Relaxed structures: PdAs2

In PdAs2, every As atom was replaced by P or Bi. Each began in the structure of PdAs2, and the atoms and the lattice relaxed within its symmetry.

PdAs2 (C2/c), relaxed in r2SCAN:
{"group": "C2/c", "cell": {"a": 7.157, "b": 6.208, "c": 6.224, "beta": 120.19}, "sites": [["As", "8f", 0.1959, 0.1154, 0.8337], ["Pd", "4d", 0.25, 0.25, 0.5]]}

PdP2 (C2/c), relaxed in r2SCAN:
{"group": "C2/c", "cell": {"a": 6.892, "b": 5.865, "c": 5.886, "beta": 121.69}, "sites": [["P", "8f", 0.1863, 0.1241, 0.334], ["Pd", "4c", 0.25, 0.25, 0]]}

PdBi2 (Cmce), relaxed in r2SCAN:
{"group": "Cmce", "cell": {"a": 5.619, "b": 7.367, "c": 7.474}, "sites": [["Bi", "8f", 0, 0.1506, 0.6429], ["Pd", "4a", 0, 0, 0]]}

PdBi2 (Cmce), relaxed in PBEsol:
{"group": "Cmce", "cell": {"a": 5.491, "b": 7.354, "c": 7.433}, "sites": [["Bi", "8f", 0, 0.1522, 0.8596], ["Pd", "4b", 0, 0, 0.5]]}

PdP2 (C2/c), held on the lattice of PdAs2, relaxed in r2SCAN:
{"group": "C2/c", "cell": {"a": 7.157, "b": 6.208, "c": 6.223, "beta": 120.17}, "sites": [["P", "8f", 0.1833, 0.1237, 0.8336], ["Pd", "4d", 0.25, 0.25, 0.5]]}

PdP2 (C2/c), held on the lattice of PdAs2, relaxed in PBEsol:
{"group": "C2/c", "cell": {"a": 6.996, "b": 6.2, "c": 6.198, "beta": 120.69}, "sites": [["P", "8f", 0.1877, 0.1216, 0.3351], ["Pd", "4c", 0.25, 0.25, 0]]}
